Ga4Sb2AsP (P-42m)

Ga4Sb2AsP was modelled from InP (F-43m) by replacing 25% of the P by As in an ordered pattern, then replacing 66.7% of the P by Sb in an ordered pattern, then replacing In by Ga.

How was it computed?
Structure relaxed by PBE in the program VASP. Also run on that structure: the hybrid HSEsol (VASP) and r2SCAN (VASP). Relaxed separately: the machine-learned potential PET-MAD-S 1.6.

Computing times, on virtual CPUs of a shared server
Method | k-points | One run
PBE (VASP) | 4×4×4 | 3.8 min on 1 CPU
r2SCAN (VASP) | 4×4×4 | 4.7 min on 2 CPUs
HSEsol (VASP) | 2×2×2 | 3.6 min on 4 CPUs
PET-MAD-S 1.6 | n/a | under 1 s on 1 CPU
One run is the wall time to compute the 8-atom cell from scratch, at fixed geometry with those k-points, plus any analysis of its bands, orbitals and charges, which differs between methods.

The formation energy's elemental references include orthorhombic P.

What does the calculation predict?
Band gap (eV): PBE gives 0.00, HSEsol gives 0.52, r2SCAN gives 0.16
Formation energy (eV/atom): PBE gives −0.218, PET-MAD-S 1.6 gives −0.306
Volume per atom (Å³): PBE gives 26.03, PET-MAD-S 1.6 gives 25.05
Bulk modulus (GPa): PBE gives 54, PET-MAD-S 1.6 gives 58
Highest TO phonon at Γ (cm⁻¹): PBE gives 292, PET-MAD-S 1.6 gives 313

It has no band gap in PBE.

What is known of its stability?
At 0 K, PBE finds no imaginary vibration at the zone centre.

Where are the atoms?
The crystal is tetragonal, P-42m (No. 111), with a = 5.919 Å, c = 5.943 Å. Its sites are As 1c (0, 0, 1/2); Sb 2e (0, 1/2, 0); P 1b (1/2, 1/2, 1/2); Ga 4n (0.255, 0.255, 0.272). Ga has 1 As at 2.53, 1 P at 2.46 and 2 Sb at 2.64 Å.